MnRe3Ga4Si4 (I4mm)

This crystal was modelled from ReGaSi (P4/nmm) by replacing 25% of the Re by Mn in an ordered pattern.

r2SCAN: meta-GGA DFT (our DFT code), gave the structure
HSE06: hybrid DFT (VASP), at the r2SCAN geometry
PBEsol: plane-wave DFT (our DFT code), relaxed for itself
PET-OMat-S: machine-learned potential, relaxed for itself

Computing times, on virtual CPUs of a shared Intel Xeon server
Method | k-points | One run
r2SCAN (our DFT code) | 5×5×5 | 1.8 min on 1 CPU
PBEsol (our DFT code) | 5×5×5 | 67 s on 1 CPU
r2SCAN+rVV10 (VASP) | 5×5×5 | not given
HSE06 (VASP) | 3×3×3 | not given
HISS (our DFT code) | 4×4×4 | 3.5 min on 2 CPUs
PET-OMat-S | n/a | under 1 s on 1 CPU
PBEsol+DMFT (w2dynamics) | 8×8×8 | not given
One run is the wall time to compute the 12-atom cell from scratch, at fixed geometry with those k-points, plus any analysis of its bands, orbitals and charges, which differs between methods. Semilocal runs correct the energies, forces and stresses of HISS (our DFT code) for a coarse k-mesh, and a single run's time leaves them out. DMFT's k-points and times are for primitive cells, which can have fewer atoms, and one run covers its bands and all the iterations of its loop.

The properties listed below are for a state with no moment on Mn. Spin-orbit coupling is left out of the properties listed below, though the crystal holds Re. The formation energy's elemental references include antiferromagnetic fcc Mn.

The crystal is tetragonal, I4mm (No. 107), with a = 4.469 Å, c = 15.983 Å. Its sites are Si 2a (0, 0, 0.2075), 2a (0, 0, 0.7107), 4b (0, 1/2, 0.2937); Ga 2a (0, 0, 0.0417), 2a (0, 0, 0.5431), 4b (0, 1/2, 0.4549); Mn 2a (0, 0, 0.8630); Re 2a (0, 0, 0.3653), 4b (0, 1/2, 0.1357).

Band gap (eV): r2SCAN gives 0.23, HSE06 gives 0.87, PBEsol gives 0.00
Formation energy (eV/atom): r2SCAN gives −0.266, PBEsol gives −0.354, PET-OMat-S gives −0.274
Volume per atom (Å³): r2SCAN gives 13.30, PBEsol gives 13.22, PET-OMat-S gives 13.66
Bulk modulus (GPa): PBEsol gives 207, PET-OMat-S gives 179
Shear modulus (GPa): PBEsol gives 150, PET-OMat-S gives 128
Debye temperature from elasticity (K): PBEsol gives 525, PET-OMat-S gives 488

Dynamical mean-field theory (PBEsol+DMFT in w2dynamics; U = 6 eV and J = 0.76 eV on Mn d) describes the paramagnet at 600 K. Such results depend on U and J. The paramagnet is a Fermi liquid. It has a mass enhancement of 1.1 and no large unscreened d moment.

At 0 K, r2SCAN finds no imaginary vibration at the zone centre. Its r2SCAN energy of mixing from ReGaSi and MnGaSi in the P4/nmm structure is +16 meV/atom.